Computed properties of InAlS3 (R3m)

The starting structure is that of In2Se3 (C2/m), with Se replaced by S and half of the In replaced by Al in one ordered arrangement.

How was it computed?
VASP relaxed the cell in r2SCAN+D3(BJ), with PBE PAW potentials (Al, S, In_d), a 450 eV cutoff, Gaussian smearing of 0.02 eV. That geometry also served for the hybrid HSE06+D3(BJ) (VASP).

Computing times, on virtual CPUs of a shared Intel Xeon server
Method | k-points | One run
r2SCAN+D3(BJ) (VASP) | 7×7×7 | 87 s on 1 CPU
r2SCAN+D4 (VASP) | 7×7×7 | 2.3 min on 1 CPU
MS0 (VASP) | 7×7×7 | 79 s on 1 CPU
M08-SO (VASP) | 4×4×4 | 6.5 min on 1 CPU
HSE06+D3(BJ) (VASP) | 4×4×4 | 5.4 min on 1 CPU
One run is the wall time to compute the 5-atom cell from scratch, at fixed geometry with those k-points, plus any analysis of its bands, orbitals and charges, which differs between methods.

The formation energy's elemental references include the S8 molecule. A mobility here is the drift mobility that phonons alone allow, with no impurities, defects or alloy disorder; a Hall mobility can be 0.6 to 2 times that. It is from the Boltzmann equation at the r2SCAN+D3(BJ) geometry, with bands fitted to a separate HSE06 run and spin–orbit coupling added. The phonons and couplings are PBEsol's, as the program for them takes no meta-GGA. The phonons are adjusted to match the speeds of sound and zone-centre vibrations of r2SCAN+D3(BJ) (VASP), and PBEsol's permittivity is lowered by a rule tuned to measured ones. In tests with r2SCAN the mobility was 0.7 to 1.2 times the highest measured one for the purest crystals (Si, Ge, GaAs and InP). Across 33 crystals this ratio was typically 1.3, as it was with PBEsol, and between 0.8 and 5 in four cases out of five. A change of under about 10% can be numerical. For electrons, two kinds of valley lie so close in energy that HSE06's usual error could change the mobility greatly.

Where are the atoms?
Trigonal, R3m (No. 160, hexagonal axes), with a = 3.743 Å, c = 26.908 Å
Al 3a (0, 0, 0.1905)
S 3a (0, 0, 0.2718), 3a (0, 0, 0.8253), 3a (0, 0, 0.0468)
In 3a (0, 0, 0.6655)

What does the calculation predict?
Band gap (eV): r2SCAN+D3(BJ) gives 2.33, HSE06+D3(BJ) gives 2.84
Formation energy (eV/atom): r2SCAN+D3(BJ) gives −1.045
Volume per atom (Å³): r2SCAN+D3(BJ) gives 21.77
Electron mobility at 300 K (mean over directions), in cm²/(V s): r2SCAN+D3(BJ) gives 49

In r2SCAN+D3(BJ) the valence edge is mainly S p. M08-SO typically makes a semiconductor's gap 1.7 eV too wide. The hybrid M08-SO in the program VASP disagrees on the band gap, giving 5.01 eV. Local-orbital vdW-DF2 in the program SIESTA disagrees on the volume per atom, giving 24.69 Å³.

What is known of its stability?
At 0 K, r2SCAN+D3(BJ) finds no imaginary vibration at the zone centre.